TlInCuCl2Br2 (Cmcm)

This crystal was built from Tl2CuCl2Br2 (I4/mmm) by replacing 50% of the Tl by In in an ordered pattern.

Method
Structure relaxed by PBEsol in the program GPAW. Also run on that structure: the hybrid HSE06 (VASP). Relaxed separately: the machine-learned potential PET-OMAD-S.

Computing times, on virtual CPUs of a shared Intel Xeon server
Method | k-points | One run
PBEsol (GPAW) | 5×5×5 | 2.7 min on 6 CPUs
r2SCAN (VASP) | 5×5×5 | not given
OFR2 (VASP) | 5×5×5 | not given
HSE06 (VASP) | 6×6×6 | not given
PET-OMAD-S | n/a | under 1 s on 1 CPU
PBEsol+DMFT (w2dynamics) | 6×6×6 | not given
One run is the wall time to compute the 14-atom cell from scratch, at fixed geometry with those k-points, plus any analysis of its bands, orbitals and charges, which differs between methods. HSE06 (VASP) takes its exact exchange from every second k-point along each axis. DMFT's k-points and times are for primitive cells, which can have fewer atoms, and one run covers its bands and all the iterations of its loop.

A machine-learned potential finds that this structure, once disturbed, distorts and gains at least 7 meV per atom. The formation energy's elemental references include the Br2 molecule. HSE06 tends to make a metal's bands too wide and its moments too large, so a GGA is often nearer to measurement. The density of states is a broadened average over interpolated bands, and can be 20% or more from the value at the Fermi level itself.

Structure
The crystal is orthorhombic, Cmcm (No. 63), with a = 6.647 Å, b = 15.922 Å, c = 6.673 Å. Its sites are Cl 8d (1/4, 1/4, 0); Cu 4c (0, 0.2498, 3/4); Br 4c (0, 0.0813, 3/4), 4c (0, 0.5862, 1/4); In 4c (0, 0.1100, 1/4); Tl 4c (0, 0.3889, 1/4).

Stability
At 0 K, PET-OMAD-S finds no imaginary vibration in a supercell of 56 atoms.

Properties
Property | Method and value
Formation energy (eV/atom) | PBEsol gives −0.719, PET-OMAD-S gives −0.710
Volume per atom (Å³) | PBEsol gives 25.22, PET-OMAD-S gives 25.32
Bulk modulus (GPa) | PET-OMAD-S gives 31
Density of states within 0.4 eV of E_F (states/eV per atom) | PBEsol gives 0.43, HSE06 gives 0.35

It has no band gap in PBEsol. It has none in HSE06 either. Dynamical mean-field theory (PBEsol+DMFT in w2dynamics; U = 9.4 eV and J = 0.98 eV on Cu d; a static U of 3 eV on Br p and 4 eV on Cl p) describes the paramagnet at 600 K. Such results depend on U and J, and some true Mott insulators stay metals. The paramagnet is a Fermi liquid. It has a mass enhancement of 1.0 and no large unscreened d moment.